Trigonal Sr8Ir4CoPt3 from first principles

Sr8Ir4CoPt3 was derived from Sr2IrNi (R3m) by replacing Ni by Pt, then replacing 25% of the Pt by Co in an ordered pattern.

Structure relaxed by PBEsol in the program VASP. Also run on that structure: r2SCAN (VASP). Relaxed separately: the machine-learned potential SevenNet-l3i5.

Computing times, on virtual CPUs of a shared Intel Xeon server
Method | k-points | One run
PBEsol (VASP) | 4×4×4 | not given
r2SCAN (VASP) | 4×4×4 | not given
SevenNet-l3i5 | n/a | under 1 s on 1 CPU
PBEsol+DMFT (w2dynamics) | 6×6×6 | 17 min on 16 CPUs
One run is the wall time to compute the 16-atom cell from scratch, at fixed geometry with those k-points, plus any analysis of its bands, orbitals and charges, which differs between methods. DMFT's k-points and times are for primitive cells, which can have fewer atoms, and one run covers its bands and all the iterations of its loop.

The density of states is a broadened average over interpolated bands, and can be 20% or more from the value at the Fermi level itself. The spins were started parallel, and another order may lie lower.

Trigonal, R3m (No. 160, hexagonal axes), with a = 8.609 Å, c = 23.897 Å
Co 3a (0, 0, 0.4154)
Pt 9b (0.3303, 0.1652, 0.0820)
Sr 9b (0.5002, 0.0004, 0.0003), 3a (0, 0, 0.0018), 9b (0.5005, 0.0009, 0.1638), 3a (0, 0, 0.1624)
Ir 9b (0.1763, 0.3527, 0.0822), 3a (0, 0, 0.7488)

Property | PBEsol | SevenNet-l3i5 | r2SCAN
Formation energy (eV/atom) | −0.330 | −0.357 | n/a
Spin moment per atom (μB) | 0.13 | n/a | 0.14
Volume per atom (Å³) | 31.95 | 34.09 | n/a
Bulk modulus (GPa) | n/a | 17 | n/a
Density of states within 0.4 eV of E_F (states/eV per atom) | 0.76 | n/a | 0.59

It has no band gap in PBEsol. Dynamical mean-field theory (PBEsol+DMFT in w2dynamics; U = 7.3 eV and J = 0.88 eV on Co d) describes the paramagnet at 600 K. Such results depend on U and J. The paramagnet is a metal whose carriers scatter off the localised d electrons of Co, so no mass enhancement is given. It has unscreened d moments of up to 1.3 μB.

At 0 K, SevenNet-l3i5 finds no imaginary vibration in a supercell of 64 atoms. Its PBEsol energy of mixing from Sr2IrPt and Sr2IrCo in the R3m structure is −5 meV/atom.